Relaxed structures: Hf4MnFe3

Films of Hf4MnFe3 with (110) faces were cut to different thicknesses. Each has the bulk's composition, and bare surfaces. The in-plane lattice was held at the bulk's, and all atoms relaxed.

The (110) surface of Hf4MnFe3 (P4/mmm), 4.4 Å film, spin-polarized, relaxed in PBEsol:
16
Lattice="12.4239 0 0 0 4.3841 0 0 0 15.1921" pbc="T T F"
Hf 1.642 2.192 6.423
Hf 10.782 2.192 6.423
Hf 4.69 2.192 6.453
Hf 7.734 2.192 6.453
Mn 0 0 6.82
Fe 3.124 0 6.766
Fe 6.212 0 6.752
Fe 9.299 0 6.766
Mn 0 2.192 8.372
Fe 3.124 2.192 8.426
Fe 6.212 2.192 8.44
Fe 9.299 2.192 8.426
Hf 4.69 0 8.739
Hf 7.734 0 8.739
Hf 1.642 0 8.769
Hf 10.782 0 8.769

The (110) surface of Hf4MnFe3 (P4/mmm), 4.4 Å film, spin-polarized, relaxed in r2SCAN (doubtful):
16
Lattice="12.5499 0 0 0 4.4209 0 0 0 15.1921" pbc="T T F"
Hf 1.643 2.21 6.36
Hf 4.728 2.21 6.411
Hf 7.821 2.21 6.411
Hf 10.907 2.21 6.36
Mn 0 0 6.728
Fe 3.137 0 6.739
Fe 6.275 0 6.7
Fe 9.412 0 6.739
Mn 0 2.21 8.464
Fe 3.137 2.21 8.453
Fe 6.275 2.21 8.492
Fe 9.412 2.21 8.453
Hf 1.643 0 8.832
Hf 4.728 0 8.781
Hf 7.821 0 8.781
Hf 10.907 0 8.832

The (110) surface of Hf4MnFe3 (P4/mmm), 6.6 Å film, spin-polarized, relaxed in PBEsol:
24
Lattice="12.4239 0 0 0 4.3841 0 0 0 17.3842" pbc="T T F"
Hf 1.622 2.192 6.449
Hf 10.802 2.192 6.449
Hf 4.681 2.192 6.471
Hf 7.742 2.192 6.471
Mn 0 0 6.618
Fe 3.091 0 6.647
Fe 9.333 0 6.647
Fe 6.212 0 6.652
Hf 1.605 0 8.692
Hf 4.675 0 8.692
Hf 7.748 0 8.692
Hf 10.819 0 8.692
Mn 0 2.192 8.692
Fe 3.125 2.192 8.692
Fe 6.212 2.192 8.692
Fe 9.299 2.192 8.692
Fe 3.091 0 10.737
Fe 6.212 0 10.732
Fe 9.333 0 10.737
Mn 0 0 10.766
Hf 1.622 2.192 10.935
Hf 4.681 2.192 10.914
Hf 7.742 2.192 10.914
Hf 10.802 2.192 10.935

The (110) surface of Hf4MnFe3 (P4/mmm), 6.6 Å film, spin-polarized, relaxed in r2SCAN (doubtful):
24
Lattice="12.5499 0 0 0 4.4209 0 0 0 17.3842" pbc="T T F"
Hf 1.68 2.21 6.376
Hf 4.737 2.21 6.413
Hf 7.813 2.21 6.413
Hf 10.869 2.21 6.376
Fe 3.183 0 6.54
Fe 6.275 0 6.493
Fe 9.367 0 6.54
Mn 0 0 6.562
Hf 1.683 0 8.692
Hf 4.737 0 8.692
Hf 7.813 0 8.692
Hf 10.867 0 8.692
Mn 0 2.21 8.692
Fe 3.163 2.21 8.692
Fe 6.275 2.21 8.692
Fe 9.386 2.21 8.692
Mn 0 0 10.822
Fe 3.183 0 10.844
Fe 9.367 0 10.844
Fe 6.275 0 10.891
Hf 1.68 2.21 11.008
Hf 4.737 2.21 10.971
Hf 7.813 2.21 10.971
Hf 10.869 2.21 11.008

The (110) surface of Hf4MnFe3 (P4/mmm), 8.8 Å film, spin-polarized, relaxed in PBEsol:
32
Lattice="12.4239 0 0 0 4.3841 0 0 0 19.5762" pbc="T T F"
Hf 1.633 2.192 6.449
Hf 10.791 2.192 6.449
Hf 4.684 2.192 6.464
Hf 7.739 2.192 6.464
Mn 0 0 6.618
Fe 3.097 0 6.666
Fe 6.212 0 6.671
Fe 9.327 0 6.666
Mn 0 2.192 8.583
Fe 3.125 2.192 8.643
Fe 9.299 2.192 8.643
Hf 1.584 0 8.71
Hf 4.671 0 8.69
Hf 7.753 0 8.69
Hf 10.84 0 8.71
Fe 6.212 2.192 8.651
Fe 3.125 0 10.933
Fe 6.212 0 10.925
Fe 9.299 0 10.933
Hf 1.584 2.192 10.866
Hf 4.671 2.192 10.886
Hf 7.753 2.192 10.886
Hf 10.84 2.192 10.866
Mn 0 0 10.993
Fe 3.097 2.192 12.91
Fe 6.212 2.192 12.905
Fe 9.327 2.192 12.91
Mn 0 2.192 12.959
Hf 1.633 0 13.127
Hf 4.684 0 13.112
Hf 7.739 0 13.112
Hf 10.791 0 13.127

The (110) surface of Hf4MnFe3 (P4/mmm), 8.8 Å film, spin-polarized, relaxed in r2SCAN (doubtful):
32
Lattice="12.5499 0 0 0 4.4209 0 0 0 19.5762" pbc="T T F"
Hf 1.71 2.21 6.324
Hf 10.84 2.21 6.324
Hf 4.743 2.21 6.409
Hf 7.807 2.21 6.409
Mn 0 0 6.526
Fe 3.194 0 6.516
Fe 6.275 0 6.482
Fe 9.356 0 6.516
Mn 0 2.21 8.409
Fe 3.155 2.21 8.608
Fe 6.275 2.21 8.623
Fe 9.395 2.21 8.608
Hf 1.652 0 8.669
Hf 4.73 0 8.683
Hf 7.82 0 8.683
Hf 10.898 0 8.669
Hf 1.652 2.21 10.908
Hf 4.73 2.21 10.893
Hf 7.82 2.21 10.893
Hf 10.898 2.21 10.908
Fe 3.155 0 10.968
Fe 6.275 0 10.953
Fe 9.395 0 10.968
Mn 0 0 11.167
Mn 0 2.21 13.05
Fe 3.194 2.21 13.06
Fe 6.275 2.21 13.095
Fe 9.356 2.21 13.06
Hf 4.743 0 13.168
Hf 7.807 0 13.168
Hf 1.71 0 13.252
Hf 10.84 0 13.252

The (110) surface of Hf4MnFe3 (P4/mmm), 11.0 Å film, spin-polarized, relaxed in PBEsol:
40
Lattice="12.4239 0 0 0 4.3841 0 0 0 21.7683" pbc="T T F"
Hf 1.634 2.192 6.448
Hf 10.79 2.192 6.448
Hf 4.686 2.192 6.461
Hf 7.738 2.192 6.461
Mn 0 0 6.595
Fe 3.1 0 6.648
Fe 9.324 0 6.648
Fe 6.212 0 6.658
Mn 0 2.192 8.581
Hf 1.582 0 8.714
Hf 4.67 0 8.688
Hf 7.754 0 8.688
Hf 10.842 0 8.714
Fe 3.129 2.192 8.657
Fe 6.212 2.192 8.674
Fe 9.295 2.192 8.657
Mn 0 0 10.884
Fe 3.127 0 10.884
Fe 6.212 0 10.884
Fe 9.297 0 10.884
Hf 1.547 2.192 10.884
Hf 4.66 2.192 10.884
Hf 7.764 2.192 10.884
Hf 10.877 2.192 10.884
Hf 1.582 0 13.055
Hf 4.67 0 13.08
Hf 7.754 0 13.08
Hf 10.842 0 13.055
Fe 3.129 2.192 13.111
Fe 6.212 2.192 13.095
Fe 9.295 2.192 13.111
Mn 0 2.192 13.188
Fe 3.1 0 15.121
Fe 6.212 0 15.11
Fe 9.324 0 15.121
Mn 0 0 15.173
Hf 1.634 2.192 15.32
Hf 4.686 2.192 15.308
Hf 7.738 2.192 15.308
Hf 10.79 2.192 15.32

The (110) surface of Hf4MnFe3 (P4/mmm), 11.0 Å film, spin-polarized, relaxed in r2SCAN (doubtful):
40
Lattice="12.5499 0 0 0 4.4209 0 0 0 21.7683" pbc="T T F"
Hf 1.705 2.21 6.333
Hf 10.845 2.21 6.333
Hf 4.748 2.21 6.403
Hf 7.802 2.21 6.403
Mn 0 0 6.516
Fe 3.191 0 6.49
Fe 6.275 0 6.499
Fe 9.359 0 6.49
Mn 0 2.21 8.441
Fe 3.157 2.21 8.619
Fe 6.275 2.21 8.642
Fe 9.393 2.21 8.619
Hf 1.638 0 8.679
Hf 4.729 0 8.67
Hf 7.821 0 8.67
Hf 10.912 0 8.679
Mn 0 0 10.884
Fe 3.166 0 10.884
Fe 6.275 0 10.884
Fe 9.384 0 10.884
Hf 1.591 2.21 10.884
Hf 4.715 2.21 10.884
Hf 7.835 2.21 10.884
Hf 10.959 2.21 10.884
Hf 1.638 0 13.09
Hf 4.729 0 13.098
Hf 7.821 0 13.098
Hf 10.912 0 13.09
Fe 3.157 2.21 13.15
Fe 6.275 2.21 13.126
Fe 9.393 2.21 13.15
Mn 0 2.21 13.327
Mn 0 0 15.252
Fe 3.191 0 15.278
Fe 6.275 0 15.269
Fe 9.359 0 15.278
Hf 1.705 2.21 15.436
Hf 4.748 2.21 15.365
Hf 7.802 2.21 15.365
Hf 10.845 2.21 15.436
